Computed properties of MnFe6Co (Amm2)

The starting structure is that of Fe (Im-3m), with 1/8 of the Fe replaced by Mn and 1/8 of the Fe replaced by Co in one ordered arrangement.

Method
Our DFT code relaxed the cell in PBEsol, with our DFT code's soft PAW datasets, plane waves to 420 eV, Gaussian smearing of 0.1 eV. That geometry also served for r2SCAN+rVV10 (our DFT code) and LDA (VASP). A copy was also relaxed with the machine-learned potential SevenNet-l3i5.

Computing times, on virtual CPUs of a shared Intel Xeon (Granite Rapids) server
Method | k-points | One run
PBEsol (our DFT code) | 9×8×8 | 1.9 min on 8 CPUs
LDA (VASP) | 9×8×8 | not given
r2SCAN+rVV10 (our DFT code) | 9×8×8 | 4.4 min on 4 CPUs
SevenNet-l3i5 | n/a | under 1 s on 1 CPU
One run is the wall time to compute the 8-atom cell from scratch, at fixed geometry with those k-points, plus any analysis of its bands, orbitals and charges, which differs between methods.

The density of states is a broadened average over interpolated bands, and can be 20% or more from the value at the Fermi level itself. The formation energy's elemental references include antiferromagnetic fcc Mn. The spins were started parallel, and another order may lie lower.

Structure
The crystal is orthorhombic (Amm2). Its primitive cell in extended XYZ format, in Å:
8
Lattice="3.9428 0 0 0 -3.9466 -2.7841 0 3.9466 -2.7841" pbc="T T T"
Mn 0 0 -2.796
Fe 0 -1.967 -1.392
Fe 1.971 -1.967 -2.784
Fe 1.971 0 -4.174
Fe 0 1.967 -1.392
Fe 0 0 -5.56
Fe 1.971 1.967 -2.784
Co 1.971 0 -1.39

Properties
Formation energy (eV/atom): PBEsol gives 0.031, SevenNet-l3i5 gives −0.045
Spin moment per atom (μB): PBEsol gives 2.00, r2SCAN+rVV10 gives 2.29, LDA gives 1.94
Volume per atom (Å³): PBEsol gives 10.83, SevenNet-l3i5 gives 11.39
Bulk modulus (GPa): SevenNet-l3i5 gives 218
Density of states within 0.4 eV of E_F (states/eV per atom): PBEsol gives 1.03, r2SCAN+rVV10 gives 0.78, LDA gives 1.23

It has no band gap in PBEsol, and the states at the Fermi level are mainly Fe d.

Stability
At 0 K, SevenNet-l3i5 finds no imaginary vibration in a supercell of 64 atoms. In PBEsol it is unstable against its elements.